Relaxed structures: LiMg2Ga

In LiMg2Ga, one Li atom in 8 was replaced by Al, Ag or In. All runs used one cell of 32 atoms, in which the atoms and the lattice relaxed.

LiMg2Ga (Fm-3m), relaxed in LDA (GPAW):
{"group": "Fm-3m", "cell": {"a": 6.53}, "sites": [["Ga", "4a", 0, 0, 0], ["Li", "4b", 0, 0, 0.5], ["Mg", "8c", 0.25, 0.25, 0.25]]}

Al substituting for Li in LiMg2Ga (Fm-3m), 1 in 8, relaxed in LDA (GPAW):
{"group": "Fm-3m", "cell": {"a": 13.097}, "sites": [["Al", "4b", 0, 0, 0.5], ["Ga", "8c", 0.25, 0.25, 0.25], ["Ga", "24e", 0, 0, 0.2484], ["Li", "4a", 0, 0, 0], ["Li", "24d", 0, 0.25, 0.25], ["Mg", "32f", 0.1251, 0.1251, 0.1251], ["Mg", "32f", 0.1253, 0.1253, 0.3747]]}

Ag substituting for Li in LiMg2Ga (Fm-3m), 1 in 8, relaxed in LDA (GPAW):
{"group": "Fm-3m", "cell": {"a": 13.074}, "sites": [["Ag", "4b", 0, 0, 0.5], ["Ga", "8c", 0.25, 0.25, 0.25], ["Ga", "24e", 0, 0, 0.2452], ["Li", "4a", 0, 0, 0], ["Li", "24d", 0, 0.25, 0.25], ["Mg", "32f", 0.1227, 0.1227, 0.3773], ["Mg", "32f", 0.1255, 0.1255, 0.1255]]}

In substituting for Li in LiMg2Ga (Fm-3m), 1 in 8, relaxed in LDA (GPAW):
{"group": "Fm-3m", "cell": {"a": 13.155}, "sites": [["Ga", "8c", 0.25, 0.25, 0.25], ["Ga", "24e", 0, 0, 0.2464], ["In", "4b", 0, 0, 0.5], ["Li", "4a", 0, 0, 0], ["Li", "24d", 0, 0.25, 0.25], ["Mg", "32f", 0.1249, 0.1249, 0.1249], ["Mg", "32f", 0.1266, 0.1266, 0.3734]]}
